Relaxed structures: NaFeAs

Films of NaFeAs with (100) faces were cut to different thicknesses. Each has the bulk's composition, and bare surfaces. Indices refer to the conventional cell of the ordered crystal (P4/nmm). The in-plane lattice was held at the bulk's, and all atoms relaxed.

NaFeAs (P4/nmm), relaxed in LDA (SIESTA):
{"group": "P4/nmm", "origin": 2, "cell": {"a": 3.836, "c": 6.703}, "sites": [["As", "2c", 0.25, 0.25, 0.807], ["Fe", "2a", 0.25, 0.75, 0], ["Na", "2c", 0.25, 0.25, 0.3486]]}

The (100) surface of NaFeAs (P4/nmm), 3.9 Å film, relaxed in PBEsol (VASP) (doubtful):
6
Lattice="3.8678 0 0 0 6.844 0 0 0 14.9341" pbc="T T F"
Na 0 2.323 6.159
As 0 5.545 6.283
Fe 1.934 6.592 6.976
Fe 0 0.252 7.958
As 1.934 1.299 8.651
Na 1.934 4.521 8.775

The (100) surface of NaFeAs (P4/nmm), 3.9 Å film, relaxed in LDA (SIESTA) (doubtful):
6
Lattice="3.8362 0 0 0 6.7029 0 0 0 14.9341" pbc="T T F"
Na 0 2.288 6.219
As 0 5.353 6.306
Fe 1.918 6.492 6.956
Fe 0 0.211 7.978
As 1.918 1.35 8.628
Na 1.918 4.415 8.716

The (100) surface of NaFeAs (P4/nmm), 5.8 Å film, relaxed in PBEsol (VASP) (doubtful):
9
Lattice="3.8678 0 0 0 6.844 0 0 0 16.8683" pbc="T T F"
Na 0 2.032 6.027
As 0 5.823 6.346
Fe 1.934 6.724 7.05
Fe 0 0.136 8.434
As 1.934 1.651 8.434
Na 1.934 4.386 8.434
Fe 1.934 6.724 9.819
As 0 5.823 10.522
Na 0 2.032 10.841

The (100) surface of NaFeAs (P4/nmm), 5.8 Å film, relaxed in LDA (SIESTA) (doubtful):
9
Lattice="3.8362 0 0 0 6.7029 0 0 0 16.8683" pbc="T T F"
Na 0 2.021 6.096
As 0 5.65 6.348
Fe 1.918 6.582 7.075
Fe 0 0.123 8.434
As 1.918 1.663 8.434
Na 1.918 4.314 8.434
Fe 1.918 6.582 9.793
As 0 5.65 10.52
Na 0 2.021 10.773

The (100) surface of NaFeAs (P4/nmm), 7.7 Å film, relaxed in PBEsol (VASP) (doubtful):
12
Lattice="3.8678 0 0 0 6.844 0 0 0 18.8024" pbc="T T F"
Na 0 1.943 5.992
As 0 5.794 6.343
Fe 1.934 6.719 7.037
Na 1.934 4.303 8.227
Fe 0 0.071 8.466
As 1.934 1.461 8.618
As 0 5.383 10.184
Fe 1.934 6.773 10.337
Na 0 2.541 10.575
Fe 0 0.125 11.766
As 1.934 1.05 12.46
Na 1.934 4.901 12.811

The (100) surface of NaFeAs (P4/nmm), 7.7 Å film, relaxed in LDA (SIESTA) (doubtful):
12
Lattice="3.8362 0 0 0 6.7029 0 0 0 18.8024" pbc="T T F"
Na 0 1.967 6.082
As 0 5.613 6.345
Fe 1.918 6.603 7.036
Na 1.918 4.244 8.241
Fe 0 0.056 8.452
As 1.918 1.472 8.625
As 0 5.231 10.178
Fe 1.918 6.647 10.351
Na 0 2.459 10.562
Fe 0 0.1 11.767
As 1.918 1.089 12.457
Na 1.918 4.736 12.72

The (100) surface of NaFeAs (P4/nmm), 9.7 Å film, relaxed in PBEsol (VASP) (doubtful):
15
Lattice="3.8678 0 0 0 6.844 0 0 0 20.7366" pbc="T T F"
Na 0 2.202 6.078
As 0 5.678 6.438
Fe 1.934 6.791 6.728
Fe 0 0.02 8.445
Na 1.934 4.427 8.354
As 1.934 1.363 8.482
Fe 1.934 0.023 10.368
Na 0 2.446 10.368
As 0 5.587 10.368
Fe 0 0.02 12.292
As 1.934 1.363 12.255
Na 1.934 4.427 12.382
Fe 1.934 6.791 14.008
As 0 5.678 14.298
Na 0 2.202 14.658

The (100) surface of NaFeAs (P4/nmm), 9.7 Å film, relaxed in LDA (SIESTA) (doubtful):
15
Lattice="3.8362 0 0 0 6.7029 0 0 0 20.7366" pbc="T T F"
Na 0 2.115 6.146
As 0 5.508 6.419
Fe 1.918 6.618 6.873
Fe 0 0.035 8.441
Na 1.918 4.34 8.38
As 1.918 1.431 8.523
Fe 1.918 0.043 10.368
Na 0 2.429 10.368
As 0 5.447 10.368
As 1.918 1.431 12.214
Fe 0 0.035 12.296
Na 1.918 4.34 12.357
Fe 1.918 6.618 13.863
As 0 5.508 14.318
Na 0 2.115 14.59
